Relaxed structures: PbCdSe2

In PbCdSe2, one Se atom in 14 (3-fold site) was replaced by P or Sb. All runs used one cell of 28 atoms, in which the atoms and the lattice relaxed.

PbCdSe2 (R3m), relaxed in r2SCAN+rVV10:
{"group": "R3m", "cell": {"a": 4.21, "c": 23.307}, "sites": [["Cd", "3a", 0, 0, 0.9509], ["Pb", "3a", 0, 0, 0.1049], ["Se", "3a", 0, 0, 0.6641], ["Se", "3a", 0, 0, 0.8378]]}

PbCdSe2 (R3m), relaxed in rVV10:
{"group": "R3m", "cell": {"a": 4.288, "c": 23.62}, "sites": [["Cd", "3a", 0, 0, 0.0491], ["Pb", "3a", 0, 0, 0.8952], ["Se", "3a", 0, 0, 0.1626], ["Se", "3a", 0, 0, 0.3355]]}

P substituting for Se (3-fold site) in PbCdSe2 (R3m), 1 in 14, spin-polarized, relaxed in r2SCAN+rVV10:
{"group": "R3", "cell": {"a": 11.139, "c": 23.175}, "sites": [["Cd", "3a", 0, 0, 0.7631], ["Cd", "9b", 0.0462, 0.8076, 0.4305], ["Cd", "9b", 0.146, 0.4327, 0.7607], ["P", "3a", 0, 0, 0.0572], ["Pb", "3a", 0, 0, 0.6104], ["Pb", "9b", 0.0464, 0.8097, 0.2762], ["Pb", "9b", 0.1422, 0.4307, 0.6099], ["Se", "3a", 0, 0, 0.8763], ["Se", "9b", 0.0465, 0.8099, 0.7159], ["Se", "9b", 0.0504, 0.8097, 0.5441], ["Se", "9b", 0.1412, 0.4282, 0.8755], ["Se", "9b", 0.1434, 0.4312, 0.0502]]}

P substituting for Se (3-fold site) in PbCdSe2 (R3m), 1 in 14, spin-polarized, relaxed in rVV10 (doubtful):
{"group": "R3", "cell": {"a": 11.283, "c": 23.571}, "sites": [["Cd", "3a", 0, 0, 0.0944], ["Cd", "9b", 0.0441, 0.2225, 0.7621], ["Cd", "9b", 0.141, 0.7141, 0.0931], ["P", "3a", 0, 0, 0.8111], ["Pb", "3a", 0, 0, 0.2467], ["Pb", "9b", 0.0447, 0.2333, 0.9123], ["Pb", "9b", 0.1445, 0.7149, 0.2475], ["Se", "3a", 0, 0, 0.9815], ["Se", "9b", 0.0472, 0.2385, 0.4732], ["Se", "9b", 0.0485, 0.239, 0.6479], ["Se", "9b", 0.1428, 0.7161, 0.9795], ["Se", "9b", 0.1435, 0.7166, 0.8079]]}

Sb substituting for Se (3-fold site) in PbCdSe2 (R3m), 1 in 14, spin-polarized, relaxed in r2SCAN+rVV10:
{"group": "R3", "cell": {"a": 11.231, "c": 23.203}, "sites": [["Cd", "3a", 0, 0, 0.764], ["Cd", "9b", 0.0397, 0.8042, 0.4301], ["Cd", "9b", 0.1298, 0.4104, 0.7628], ["Pb", "3a", 0, 0, 0.6093], ["Pb", "9b", 0.0473, 0.8097, 0.2753], ["Pb", "9b", 0.1436, 0.4295, 0.6105], ["Sb", "3a", 0, 0, 0.0541], ["Se", "3a", 0, 0, 0.877], ["Se", "9b", 0.0407, 0.809, 0.7154], ["Se", "9b", 0.0478, 0.8083, 0.5436], ["Se", "9b", 0.1401, 0.4261, 0.8765], ["Se", "9b", 0.1421, 0.4358, 0.0496]]}

Sb substituting for Se (3-fold site) in PbCdSe2 (R3m), 1 in 14, spin-polarized, relaxed in rVV10:
{"group": "R3", "cell": {"a": 11.435, "c": 23.537}, "sites": [["Cd", "3a", 0, 0, 0.236], ["Cd", "9b", 0.0525, 0.2551, 0.9038], ["Cd", "9b", 0.1378, 0.7068, 0.2364], ["Pb", "3a", 0, 0, 0.3907], ["Pb", "9b", 0.0472, 0.237, 0.0561], ["Pb", "9b", 0.1433, 0.7143, 0.3912], ["Sb", "3a", 0, 0, 0.947], ["Se", "3a", 0, 0, 0.1228], ["Se", "9b", 0.0401, 0.2312, 0.6174], ["Se", "9b", 0.0477, 0.2402, 0.7898], ["Se", "9b", 0.1415, 0.7143, 0.1227], ["Se", "9b", 0.1424, 0.7077, 0.9517]]}
